MnPtTeSe (Pma2)

MnPtTeSe was modelled from MnPtTe2 (Pmma; itself made from MnTe by substitution) by making a 2 + 2 superlattice of Te and Se (010) planes ({11-20} on the underlying hexagonal axes).

We optimised the atoms and lattice with plane-wave PBEsol, keeping the symmetry. We then ran r2SCAN on the result. For comparison we relaxed it with the machine-learned potential PET-OMat-S.

Computing times, on virtual CPUs of a shared Intel Xeon (Granite Rapids) server
Method | k-points | One run
PBEsol | 6×5×4 | 3.3 min on 8 CPUs
r2SCAN | 6×5×4 | 7 min on 4 CPUs
PET-OMat-S | n/a | under 1 s on 1 CPU
One run is the wall time to compute the 16-atom cell from scratch, at fixed geometry with those k-points, plus any analysis of its bands, orbitals and charges, which differs between methods.

A machine-learned potential finds that this structure, once disturbed, distorts and gains at least 6 meV per atom. The density of states is a broadened average over interpolated bands, and can be 20% or more from the value at the Fermi level itself. The formation energy's elemental references include antiferromagnetic fcc Mn. Bulk MnPtTeSe (2 + 2 superlattice) was computed with parallel spins. At its relaxed geometry under PBEsol, the lower of two antiparallel starts ends within 15 meV per magnetic atom, so the true order is left open.

Property | PBEsol | PET-OMat-S | r2SCAN
Formation energy (eV/atom) | −0.103 | −0.162 | n/a
Spin moment per atom (μB) | 0.81 | n/a | 0.92
Volume per atom (Å³) | 19.15 | 20.56 | n/a
Density of states within 0.4 eV of E_F (states/eV per atom) | 0.68 | n/a | 0.52

It has no band gap in PBEsol.

At 0 K, PET-OMat-S finds it unstable, with imaginary vibration at the zone centre (down to 41i cm⁻¹).

data_MnPtTeSe
_symmetry_space_group_name_H-M 'Pma2'
_symmetry_Int_Tables_number 28
_cell_length_a 5.526
_cell_length_b 7.117
_cell_length_c 7.791
_cell_angle_alpha 90
_cell_angle_beta 90
_cell_angle_gamma 90
loop_
_atom_site_label
_atom_site_fract_x
_atom_site_fract_y
_atom_site_fract_z
Mn1 0 0.5 0.7782
Mn2 0 0.5 0.2285
Se1 0.25 0.6538 0.0041
Te1 0.25 0.6583 0.5008
Se2 0.25 0.18 0.7552
Te2 0.25 0.1726 0.242
Pt1 0 0 0.9909
Pt2 0 0 0.5004